Crystal record: Ca4CuO5 (I4/m)

This crystal was built from Ca4AgO5 (I4/m) by replacing Ag by Cu.

Method
The geometry is from r2SCAN (VASP, 520 eV cutoff) under symmetry constraints. Single-point runs followed with SCAN+rVV10 (VASP). Values from PBEsol (VASP) and the machine-learned potential MACE-MPA-0 follow a separate relaxation.

Computing times, on virtual CPUs of a shared Intel Xeon server
Method | k-points | One run
r2SCAN (VASP) | 8×8×8 | not given
PBEsol (VASP) | 8×8×8 | not given
SCAN+rVV10 (VASP) | 8×8×8 | not given
MACE-MPA-0 | n/a | under 1 s on 1 CPU
PBEsol+DMFT (w2dynamics) | 8×8×8 | 11 min on 8 CPUs
One run is the wall time to compute the 10-atom cell from scratch, at fixed geometry with those k-points, plus any analysis of its bands, orbitals and charges, which differs between methods. DMFT's k-points and times are for primitive cells, which can have fewer atoms, and one run covers its bands and all the iterations of its loop.

A machine-learned potential finds that this structure, once disturbed, distorts and gains at least 22 meV per atom. SCAN+rVV10 is the meta-GGA SCAN with nonlocal correlation for dispersion forces. SCAN+rVV10 typically makes a semiconductor's gap 0.8 eV too narrow. The density of states is a broadened average over interpolated bands, and can be 20% or more from the value at the Fermi level itself. The spins were started parallel, and another order may lie lower.

Structure
The crystal is tetragonal (I4/m). Its primitive cell in fractional coordinates:
a, b, c = 5.723, 5.723, 5.723 Å; α, β, γ = 100.22°, 100.22°, 130.18°
O 0.5 0.5 0
O 0.0919 0.7153 0.8072
O 0.9081 0.2847 0.1928
O 0.2847 0.0919 0.3767
O 0.7153 0.9081 0.6233
Ca 0.2062 0.4003 0.6065
Ca 0.7938 0.5997 0.3935
Ca 0.5997 0.2062 0.8059
Ca 0.4003 0.7938 0.1941
Cu 0 0 0

Properties
Property | r2SCAN | PBEsol | MACE-MPA-0 | SCAN+rVV10
Band gap (eV) | 0.04 | 0.00 | n/a | 0.32
Formation energy (eV/atom) | −2.657 | −2.488 | −2.535 | n/a
Spin moment per atom (μB) | 0.10 | 0.10 | n/a | 0.10
Volume per atom (Å³) | 12.99 | 12.74 | 13.29 | n/a
Density of states at E_F (states/eV per atom) | n/a | 0.33 | n/a | n/a

The r2SCAN gap is so narrow that the bands may be crossed or inverted. Local-orbital LDA in the program SIESTA disagrees on the density of states at E_F, giving 0.71 states/eV per atom. Dynamical mean-field theory (PBEsol+DMFT in w2dynamics; U = 9.4 eV and J = 0.98 eV on Cu d; a static U of 8 eV on O p) describes the paramagnet at 600 K. Such results depend on U and J, and a gap is typically 0.6 eV off. The paramagnet is an insulator, whose states are 54% Cu d just below the gap and 92% just above. It has a gap of about 3.6 eV and unscreened d moments of up to 0.9 μB.

Stability
At 0 K, MACE-MPA-0 finds it unstable against strain.